Crystal record: PbZnSSe (Pmm2)

PbZnSSe was derived from PbSnSSe (Pmm2; itself made from PbS by substitution) by replacing Sn by Zn.

We optimised the atoms and lattice with plane-wave PBE in VASP, keeping the symmetry. For comparison we relaxed it with the machine-learned potential PET-OMat-S.

Computing times, on virtual CPUs of a shared server
Method | k-points | One run
PBE (VASP) | 9×7×9 | 1.8 min on 1 CPU
PET-OMat-S | n/a | under 1 s on 1 CPU
One run is the wall time to compute the 4-atom cell from scratch, at fixed geometry with those k-points, plus any analysis of its bands, orbitals and charges, which differs between methods.

A machine-learned potential finds that this structure, once disturbed, distorts and gains at least 65 meV per atom. Spin-orbit coupling is left out of the properties listed below, though the crystal holds Pb. The formation energy's elemental references include the S8 molecule.

The crystal is orthorhombic (Pmm2). Its primitive cell in JSON:
{"lattice_angstrom": [[4.1402, 0.0, 0.0], [0.0, 5.5595, 0.0], [0.0, 0.0, 4.6251]], "species": ["S", "Se", "Zn", "Pb"], "fractional": [[0.5, 0.0, 0.8912], [0.0, 0.5, 0.2675], [0.0, 0.0, 0.1156], [0.5, 0.5, 0.7257]]}

Zn has 2 S at 2.32 and 2 Se at 2.87 Å; Pb has 2 S at 2.88 and 4 Se at 2.96 to 3.25 Å.

Property | PBE | PET-OMat-S
Band gap (eV) | 0.14 | n/a
Formation energy (eV/atom) | −0.440 | −0.454
Volume per atom (Å³) | 26.61 | 26.74

At 0 K, PET-OMat-S finds it unstable, with imaginary vibration at the zone centre (down to 99i cm⁻¹).